Relaxed structures: BaTeWO6

In BaTeWO6, every Ba atom was replaced by Sr or Pb. Each began in the structure of BaTeWO6, and the atoms and the lattice relaxed within its symmetry.

BaTeWO6 (P3), relaxed in PBEsol (VASP) (doubtful: two programs disagree under PBEsol):
{"group": "P3", "cell": {"a": 5.587, "c": 5.357}, "sites": [["Ba", "1b", "1/3", "2/3", 0.0149], ["O", "3d", 0.3353, 0.2235, 0.2383], ["O", "3d", 0.4152, 0.0205, 0.6509], ["Te", "1a", 0, 0, 0.4314], ["W", "1c", "2/3", "1/3", 0.4958]]}

BaTeWO6 (P3), relaxed in WC (GPAW):
{"group": "P3", "cell": {"a": 5.592, "c": 5.39}, "sites": [["Ba", "1b", "1/3", "2/3", 0.0179], ["O", "3d", 0.3336, 0.2186, 0.2389], ["O", "3d", 0.4215, 0.0204, 0.6496], ["Te", "1a", 0, 0, 0.4271], ["W", "1c", "2/3", "1/3", 0.4993]]}

BaTeWO6 (P3), relaxed in HSE06 (VASP):
{"group": "P3", "cell": {"a": 5.63, "c": 5.437}, "sites": [["Ba", "1b", "1/3", "2/3", 0.0116], ["O", "3d", 0.3302, 0.2144, 0.2427], ["O", "3d", 0.433, 0.0211, 0.6489], ["Te", "1a", 0, 0, 0.4229], ["W", "1c", "2/3", "1/3", 0.5008]]}

SrTeWO6 (P3), relaxed in PBEsol (VASP) (doubtful: two programs disagree under PBEsol):
{"group": "P3", "cell": {"a": 5.542, "c": 5.075}, "sites": [["O", "3d", 0.3351, 0.2458, 0.2312], ["O", "3d", 0.4096, 0.0201, 0.6613], ["Sr", "1b", "1/3", "2/3", 0.004], ["Te", "1a", 0, 0, 0.4331], ["W", "1c", "2/3", "1/3", 0.4953]]}

SrTeWO6 (P3), relaxed in HSE06 (VASP):
{"group": "P3", "cell": {"a": 5.576, "c": 5.147}, "sites": [["O", "3d", 0.3301, 0.2361, 0.2347], ["O", "3d", 0.4254, 0.0201, 0.6591], ["Sr", "1b", "1/3", "2/3", 0.0023], ["Te", "1a", 0, 0, 0.4244], ["W", "1c", "2/3", "1/3", 0.5016]]}

PbTeWO6 (P3), relaxed in PBEsol (VASP) (doubtful: two programs disagree under PBEsol):
{"group": "P3", "cell": {"a": 5.57, "c": 5.005}, "sites": [["O", "3d", 0.3368, 0.229, 0.2286], ["O", "3d", 0.4171, 0.0176, 0.6665], ["Pb", "1b", "1/3", "2/3", 0.9959], ["Te", "1a", 0, 0, 0.4314], ["W", "1c", "2/3", "1/3", 0.497]]}

PbTeWO6 (P3), relaxed in WC (GPAW):
{"group": "P3", "cell": {"a": 5.571, "c": 5.004}, "sites": [["O", "3d", 0.3355, 0.2241, 0.2281], ["O", "3d", 0.424, 0.0169, 0.6669], ["Pb", "1b", "1/3", "2/3", 0.9971], ["Te", "1a", 0, 0, 0.4264], ["W", "1c", "2/3", "1/3", 0.5013]]}

PbTeWO6 (P3), relaxed in HSE06 (VASP):
{"group": "P3", "cell": {"a": 5.617, "c": 5.159}, "sites": [["O", "3d", 0.3334, 0.2105, 0.2374], ["O", "3d", 0.4434, 0.0167, 0.6646], ["Pb", "1b", "1/3", "2/3", 0.9789], ["Te", "1a", 0, 0, 0.4212], ["W", "1c", "2/3", "1/3", 0.5038]]}

SrTeWO6 (P3), held on the lattice of BaTeWO6, relaxed in r2SCAN (VASP) (doubtful: two programs disagree under PBEsol):
{"group": "P3", "cell": {"a": 5.661, "c": 5.281}, "sites": [["O", "3d", 0.33, 0.2333, 0.2377], ["O", "3d", 0.4329, 0.0208, 0.6588], ["Sr", "1b", "1/3", "2/3", 0.9962], ["Te", "1a", 0, 0, 0.4196], ["W", "1c", "2/3", "1/3", 0.5043]]}

SrTeWO6 (P3), held on the lattice of BaTeWO6, relaxed in PBEsol (VASP) (doubtful: two programs disagree under PBEsol):
{"group": "P3", "cell": {"a": 5.587, "c": 5.356}, "sites": [["O", "3d", 0.3358, 0.2504, 0.2427], ["O", "3d", 0.4123, 0.0243, 0.6572], ["Sr", "1b", "1/3", "2/3", 0.9856], ["Te", "1a", 0, 0, 0.4265], ["W", "1c", "2/3", "1/3", 0.498]]}

SrTeWO6 (P3), held on the lattice of BaTeWO6, relaxed in HSE06 (VASP):
{"group": "P3", "cell": {"a": 5.63, "c": 5.437}, "sites": [["O", "3d", 0.3304, 0.237, 0.2457], ["O", "3d", 0.4307, 0.0239, 0.6557], ["Sr", "1b", "1/3", "2/3", 0.9828], ["Te", "1a", 0, 0, 0.419], ["W", "1c", "2/3", "1/3", 0.504]]}
